Relaxed structures: PdNi2InSb

In PdNi2InSb, every Pd atom was replaced by Co, Cu, Ag or Au. Each began in the structure of PdNi2InSb, and the atoms and the lattice relaxed within its symmetry.

PdNi2InSb (P3m1), relaxed in LDA (Quantum ESPRESSO):
{"group": "P3m1", "cell": {"a": 4.146, "c": 5.246}, "sites": [["In", "1c", "2/3", "1/3", 0.9925], ["Ni", "1a", 0, 0, 0.7356], ["Ni", "1c", "2/3", "1/3", 0.4972], ["Pd", "1a", 0, 0, 0.2397], ["Sb", "1b", "1/3", "2/3", 0.535]]}

PdNi2InSb (P3m1), relaxed in mBEEF (VASP):
{"group": "P3m1", "cell": {"a": 4.183, "c": 5.32}, "sites": [["In", "1c", "2/3", "1/3", 0.993], ["Ni", "1a", 0, 0, 0.734], ["Ni", "1c", "2/3", "1/3", 0.5004], ["Pd", "1a", 0, 0, 0.2423], ["Sb", "1b", "1/3", "2/3", 0.5303]]}

PdNi2InSb (P3m1), relaxed in r2SCAN+rVV10 (our DFT code):
{"group": "P3m1", "cell": {"a": 4.185, "c": 5.324}, "sites": [["In", "1c", "2/3", "1/3", 0.9927], ["Ni", "1a", 0, 0, 0.7335], ["Ni", "1c", "2/3", "1/3", 0.4981], ["Pd", "1a", 0, 0, 0.2394], ["Sb", "1b", "1/3", "2/3", 0.5362]]}

PdNi2InSb (P3m1), relaxed in vdW-DF-cx (SIESTA):
{"group": "P3m1", "cell": {"a": 4.215, "c": 5.334}, "sites": [["In", "1c", "2/3", "1/3", 0.9933], ["Ni", "1a", 0, 0, 0.7343], ["Ni", "1c", "2/3", "1/3", 0.4998], ["Pd", "1a", 0, 0, 0.2388], ["Sb", "1b", "1/3", "2/3", 0.5337]]}

CoNi2InSb (P3m1), relaxed in r2SCAN (our DFT code):
{"group": "P3m1", "cell": {"a": 4.116, "c": 5.205}, "sites": [["Co", "1a", 0, 0, 0.2653], ["In", "1c", "2/3", "1/3", 0.0035], ["Ni", "1a", 0, 0, 0.7516], ["Ni", "1c", "2/3", "1/3", 0.5135], ["Sb", "1b", "1/3", "2/3", 0.4661]]}

CoNi2InSb (P3m1), relaxed in mBEEF (VASP):
{"group": "P3m1", "cell": {"a": 4.088, "c": 5.201}, "sites": [["Co", "1a", 0, 0, 0.267], ["In", "1c", "2/3", "1/3", 0.0041], ["Ni", "1a", 0, 0, 0.7499], ["Ni", "1c", "2/3", "1/3", 0.5155], ["Sb", "1b", "1/3", "2/3", 0.4634]]}

CoNi2InSb (P3m1), relaxed in r2SCAN+rVV10 (our DFT code):
{"group": "P3m1", "cell": {"a": 4.102, "c": 5.179}, "sites": [["Co", "1a", 0, 0, 0.2645], ["In", "1c", "2/3", "1/3", 0.0035], ["Ni", "1a", 0, 0, 0.7518], ["Ni", "1c", "2/3", "1/3", 0.5133], ["Sb", "1b", "1/3", "2/3", 0.4668]]}

CoNi2InSb (P3m1), relaxed in vdW-DF-cx (SIESTA):
{"group": "P3m1", "cell": {"a": 4.13, "c": 5.169}, "sites": [["Co", "1a", 0, 0, 0.2617], ["In", "1c", "2/3", "1/3", 0.003], ["Ni", "1a", 0, 0, 0.7529], ["Ni", "1c", "2/3", "1/3", 0.5104], ["Sb", "1b", "1/3", "2/3", 0.4721]]}

CuNi2InSb (P3m1), relaxed in r2SCAN (our DFT code):
{"group": "P3m1", "cell": {"a": 4.168, "c": 5.244}, "sites": [["Cu", "1a", 0, 0, 0.2416], ["In", "1c", "2/3", "1/3", 0.9915], ["Ni", "1a", 0, 0, 0.7389], ["Ni", "1c", "2/3", "1/3", 0.4811], ["Sb", "1b", "1/3", "2/3", 0.5469]]}

CuNi2InSb (P3m1), relaxed in mBEEF (VASP):
{"group": "P3m1", "cell": {"a": 4.153, "c": 5.227}, "sites": [["Cu", "1a", 0, 0, 0.2383], ["In", "1c", "2/3", "1/3", 0.9922], ["Ni", "1a", 0, 0, 0.7392], ["Ni", "1c", "2/3", "1/3", 0.4827], ["Sb", "1b", "1/3", "2/3", 0.5476]]}

CuNi2InSb (P3m1), relaxed in r2SCAN+rVV10 (our DFT code):
{"group": "P3m1", "cell": {"a": 4.153, "c": 5.217}, "sites": [["Cu", "1a", 0, 0, 0.2419], ["In", "1c", "2/3", "1/3", 0.9914], ["Ni", "1a", 0, 0, 0.7393], ["Ni", "1c", "2/3", "1/3", 0.4812], ["Sb", "1b", "1/3", "2/3", 0.5463]]}

CuNi2InSb (P3m1), relaxed in vdW-DF-cx (SIESTA):
{"group": "P3m1", "cell": {"a": 4.174, "c": 5.217}, "sites": [["Cu", "1a", 0, 0, 0.2405], ["In", "1c", "2/3", "1/3", 0.9931], ["Ni", "1a", 0, 0, 0.7399], ["Ni", "1c", "2/3", "1/3", 0.4844], ["Sb", "1b", "1/3", "2/3", 0.5421]]}

AgNi2InSb (P3m1), relaxed in r2SCAN (our DFT code):
{"group": "P3m1", "cell": {"a": 4.232, "c": 5.48}, "sites": [["Ag", "1a", 0, 0, 0.2297], ["In", "1c", "2/3", "1/3", 0.9817], ["Ni", "1a", 0, 0, 0.7299], ["Ni", "1c", "2/3", "1/3", 0.4859], ["Sb", "1b", "1/3", "2/3", 0.5728]]}

AgNi2InSb (P3m1), relaxed in mBEEF (VASP):
{"group": "P3m1", "cell": {"a": 4.211, "c": 5.463}, "sites": [["Ag", "1a", 0, 0, 0.2313], ["In", "1c", "2/3", "1/3", 0.9811], ["Ni", "1a", 0, 0, 0.7301], ["Ni", "1c", "2/3", "1/3", 0.4856], ["Sb", "1b", "1/3", "2/3", 0.572]]}

AgNi2InSb (P3m1), relaxed in r2SCAN+rVV10 (our DFT code):
{"group": "P3m1", "cell": {"a": 4.216, "c": 5.445}, "sites": [["Ag", "1a", 0, 0, 0.2302], ["In", "1c", "2/3", "1/3", 0.9818], ["Ni", "1a", 0, 0, 0.7304], ["Ni", "1c", "2/3", "1/3", 0.4853], ["Sb", "1b", "1/3", "2/3", 0.5724]]}

AgNi2InSb (P3m1), relaxed in vdW-DF-cx (SIESTA):
{"group": "P3m1", "cell": {"a": 4.237, "c": 5.43}, "sites": [["Ag", "1a", 0, 0, 0.2304], ["In", "1c", "2/3", "1/3", 0.9835], ["Ni", "1a", 0, 0, 0.731], ["Ni", "1c", "2/3", "1/3", 0.4867], ["Sb", "1b", "1/3", "2/3", 0.5684]]}

AuNi2InSb (P3m1), relaxed in r2SCAN (our DFT code):
{"group": "P3m1", "cell": {"a": 4.246, "c": 5.441}, "sites": [["Au", "1a", 0, 0, 0.225], ["In", "1c", "2/3", "1/3", 0.9858], ["Ni", "1a", 0, 0, 0.7288], ["Ni", "1c", "2/3", "1/3", 0.4936], ["Sb", "1b", "1/3", "2/3", 0.5668]]}

AuNi2InSb (P3m1), relaxed in LDA (Quantum ESPRESSO):
{"group": "P3m1", "cell": {"a": 4.192, "c": 5.325}, "sites": [["Au", "1a", 0, 0, 0.2273], ["In", "1c", "2/3", "1/3", 0.9857], ["Ni", "1a", 0, 0, 0.7304], ["Ni", "1c", "2/3", "1/3", 0.4911], ["Sb", "1b", "1/3", "2/3", 0.5655]]}

AuNi2InSb (P3m1), relaxed in mBEEF (VASP):
{"group": "P3m1", "cell": {"a": 4.222, "c": 5.394}, "sites": [["Au", "1a", 0, 0, 0.2292], ["In", "1c", "2/3", "1/3", 0.986], ["Ni", "1a", 0, 0, 0.7303], ["Ni", "1c", "2/3", "1/3", 0.493], ["Sb", "1b", "1/3", "2/3", 0.5616]]}

AuNi2InSb (P3m1), relaxed in r2SCAN+rVV10 (our DFT code):
{"group": "P3m1", "cell": {"a": 4.228, "c": 5.409}, "sites": [["Au", "1a", 0, 0, 0.226], ["In", "1c", "2/3", "1/3", 0.9855], ["Ni", "1a", 0, 0, 0.7294], ["Ni", "1c", "2/3", "1/3", 0.4925], ["Sb", "1b", "1/3", "2/3", 0.5667]]}

AuNi2InSb (P3m1), relaxed in HSE06 (our DFT code):
{"group": "P3m1", "cell": {"a": 4.228, "c": 5.446}, "sites": [["Au", "1a", 0, 0, 0.2282], ["In", "1c", "2/3", "1/3", 0.9836], ["Ni", "1a", 0, 0, 0.7295], ["Ni", "1c", "2/3", "1/3", 0.4937], ["Sb", "1b", "1/3", "2/3", 0.565]]}

AuNi2InSb (P3m1), relaxed in vdW-DF-cx (SIESTA):
{"group": "P3m1", "cell": {"a": 4.248, "c": 5.399}, "sites": [["Au", "1a", 0, 0, 0.2277], ["In", "1c", "2/3", "1/3", 0.9859], ["Ni", "1a", 0, 0, 0.7305], ["Ni", "1c", "2/3", "1/3", 0.4933], ["Sb", "1b", "1/3", "2/3", 0.5625]]}

CoNi2InSb (P3m1), held on the lattice of PdNi2InSb, relaxed in r2SCAN (our DFT code):
{"group": "P3m1", "cell": {"a": 4.2, "c": 5.351}, "sites": [["Co", "1a", 0, 0, 0.2712], ["In", "1c", "2/3", "1/3", 0.0025], ["Ni", "1a", 0, 0, 0.7486], ["Ni", "1c", "2/3", "1/3", 0.5135], ["Sb", "1b", "1/3", "2/3", 0.4642]]}

CoNi2InSb (P3m1), held on the lattice of PdNi2InSb, relaxed in PBEsol (our DFT code):
{"group": "P3m1", "cell": {"a": 4.184, "c": 5.307}, "sites": [["Co", "1a", 0, 0, 0.2689], ["In", "1c", "2/3", "1/3", 0.0026], ["Ni", "1a", 0, 0, 0.7497], ["Ni", "1c", "2/3", "1/3", 0.5124], ["Sb", "1b", "1/3", "2/3", 0.4663]]}

CoNi2InSb (P3m1), held on the lattice of PdNi2InSb, relaxed in mBEEF (VASP):
{"group": "P3m1", "cell": {"a": 4.182, "c": 5.319}, "sites": [["Co", "1a", 0, 0, 0.2727], ["In", "1c", "2/3", "1/3", 0.0033], ["Ni", "1a", 0, 0, 0.7475], ["Ni", "1c", "2/3", "1/3", 0.5128], ["Sb", "1b", "1/3", "2/3", 0.4636]]}

CoNi2InSb (P3m1), held on the lattice of PdNi2InSb, relaxed in r2SCAN+rVV10 (our DFT code):
{"group": "P3m1", "cell": {"a": 4.185, "c": 5.323}, "sites": [["Co", "1a", 0, 0, 0.2699], ["In", "1c", "2/3", "1/3", 0.0027], ["Ni", "1a", 0, 0, 0.7491], ["Ni", "1c", "2/3", "1/3", 0.5133], ["Sb", "1b", "1/3", "2/3", 0.465]]}

CoNi2InSb (P3m1), held on the lattice of PdNi2InSb, relaxed in vdW-DF-cx (SIESTA):
{"group": "P3m1", "cell": {"a": 4.216, "c": 5.334}, "sites": [["Co", "1a", 0, 0, 0.2672], ["In", "1c", "2/3", "1/3", 0.0026], ["Ni", "1a", 0, 0, 0.7496], ["Ni", "1c", "2/3", "1/3", 0.5111], ["Sb", "1b", "1/3", "2/3", 0.4695]]}
